Trigonal BaRhPO6 from first principles

This crystal was built from BaRhBiO6 (P312) by rearranging the Rh and Bi atoms into a pattern of space group P-31c, then replacing Bi by P.

VASP relaxed the cell in r2SCAN, with PBE PAW potentials (O, P, Rh_pv, Ba_sv_GW), a 520 eV cutoff, Gaussian smearing of 0.1 eV. A copy was also relaxed with the machine-learned potential MACE-MPA-0.

Computing times, on virtual CPUs of a shared Intel Xeon server
Method | k-points | One run
r2SCAN (VASP) | 7×7×3 | not given
MS0 (VASP) | 7×7×3 | not given
HSE06 (VASP) | 4×4×2 | not given
MACE-MPA-0 | n/a | under 1 s on 1 CPU
PBEsol+DMFT (w2dynamics) | 8×8×4 | 11 min on 8 CPUs
One run is the wall time to compute the 18-atom cell from scratch, at fixed geometry with those k-points, plus any analysis of its bands, orbitals and charges, which differs between methods. DMFT's k-points and times are for primitive cells, which can have fewer atoms, and one run covers its bands and all the iterations of its loop.

The formation energy's elemental references include orthorhombic P. The density of states is a broadened average over interpolated bands, and can be 20% or more from the value at the Fermi level itself.

Trigonal, P-31c (No. 163), with a = 4.934 Å, c = 11.495 Å
O 12i (0.0379, 0.4057, 0.3371)
Rh 2d (2/3, 1/3, 1/4)
P 2c (1/3, 2/3, 1/4)
Ba 2b (0, 0, 0)

At 0 K, MACE-MPA-0 finds no imaginary vibration in a supercell of 72 atoms.

Formation energy (eV/atom): r2SCAN gives −1.917, MACE-MPA-0 gives −1.886
Volume per atom (Å³): r2SCAN gives 13.46, MACE-MPA-0 gives 14.18
Bulk modulus (GPa): MACE-MPA-0 gives 109
Density of states within 0.4 eV of E_F (states/eV per atom): r2SCAN gives 0.58

It has no band gap in r2SCAN, and the states at the Fermi level are mainly Rh d and O p. Dynamical mean-field theory (PBEsol+DMFT in w2dynamics; U = 4.5 eV and J = 0.67 eV on Rh d; a static U of 8 eV on O p and 2 eV on P p) describes the paramagnet at 600 K. Such results depend on U and J, and some true Mott insulators stay metals. The paramagnet is a bad metal, in which d electrons of Rh scatter too strongly to form quasiparticles, so it has no mass enhancement. It has unscreened d moments of up to 1.3 μB.